Orthorhombic ScTaN2O from first principles

This crystal was derived from LaTaN2O (C2/m) by replacing La by Sc.

How was it computed?
We optimised the atoms and lattice with plane-wave HSE06 in VASP, keeping the symmetry. We then ran mBEEF (VASP) on the result. For comparison we relaxed it with r2SCAN (VASP) and the machine-learned potential MACE-MPA-0.

Computing times, on virtual CPUs of a shared AMD EPYC server
Method | k-points | One run
HSE06 (VASP) | 3×3×3 | 4.8 min on 16 CPUs
r2SCAN (VASP) | 6×6×6 | 2.6 min on 2 CPUs
mBEEF (VASP) | 6×6×6 | 5.2 min on 1 CPU
SCAN (VASP) | 6×6×6 | 6.7 min on 1 CPU
DD-RSH-CAM (VASP) | 3×3×3 | 7.1 min on 8 CPUs
MACE-MPA-0 | n/a | under 1 s on 1 CPU
One run is the wall time to compute the 10-atom cell from scratch, at fixed geometry with those k-points, plus any analysis of its bands, orbitals and charges, which differs between methods. One run of DD-RSH-CAM (VASP) leaves out the run for its permittivity. Semilocal runs correct the energies, forces and stresses of HSE06 (VASP) for a coarse k-mesh, and a single run's time leaves them out.

A machine-learned potential finds that this structure, once disturbed, distorts and gains at least 174 meV per atom. mBEEF is a meta-GGA that was fitted to molecules, solids and adsorption together. mBEEF typically makes a semiconductor's gap 0.5 eV too narrow. The HSE06 k-mesh is coarse, which can put its gap about 0.05 eV off.

Where are the atoms?
{"space_group": "Fmmm (No. 69)", "abc_angstrom": [7.574, 7.64, 8.022], "angles": [90, 90, 90], "sites": [["N", "8f", 0.25, 0.25, 0.25], ["N", "8g", 0.1588, 0, 0], ["O", "8h", 0, 0.3382, 0], ["Sc", "8i", 0, 0, 0.2275], ["Ta", "8e", 0.25, 0.25, 0]]}

Sc has 6 N at 2.19 to 2.70 and 2 O at 2.51 Å; Ta has 4 N at 2.01 to 2.03 and 2 O at 2.01 Å.

What does the calculation predict?
Property | HSE06 | r2SCAN | MACE-MPA-0 | mBEEF
Band gap (eV) | 1.85 | 1.18 | n/a | 1.20
Formation energy (eV/atom) | −1.803 | −1.935 | −1.747 | n/a
Volume per atom (Å³) | 11.60 | 11.71 | 12.09 | n/a
Harmonic-mean electron mass (m_e) | n/a | 0.936 | n/a | 0.809
Harmonic-mean hole mass (m_e) | 0.40 | 0.39 | n/a | 0.39

In HSE06 the gap is nearly direct; the conduction edge is mainly Ta d and Sc d.

What is known of its stability?
At 0 K, MACE-MPA-0 finds it unstable, with imaginary vibration at the zone centre (down to 269i cm⁻¹).